Relaxed structures: LaMnSi

Films of LaMnSi with (100) faces were cut to different thicknesses. Each has the bulk's composition, and bare surfaces. Indices refer to the conventional cell of the ordered crystal (P4/nmm). The in-plane lattice was held at the bulk's, and all atoms relaxed.

LaMnSi (P4/nmm), spin-polarized, relaxed in PBEsol (GPAW):
{"group": "P4/nmm", "origin": 2, "cell": {"a": 3.982, "c": 7.492}, "sites": [["La", "2c", 0.25, 0.25, 0.3247], ["Mn", "2a", 0.25, 0.75, 0], ["Si", "2c", 0.25, 0.25, 0.8238]]}

The (100) surface of LaMnSi (P4/nmm), 8.0 Å film, spin-polarized, relaxed in PBEsol (GPAW):
12
Lattice="3.9826 0 0 0 7.4877 0 0 0 18.9765" pbc="T T F"
La 1.991 5.611 6.462
Si 1.991 1.047 6.62
Mn 0 0.076 7.32
La 0 2.646 8.155
Si 0 5.765 8.756
Mn 1.991 7.328 8.797
Mn 0 0.16 10.179
Si 1.991 1.722 10.22
La 1.991 4.842 10.821
Mn 1.991 7.411 11.656
Si 0 6.441 12.356
La 0 1.877 12.514
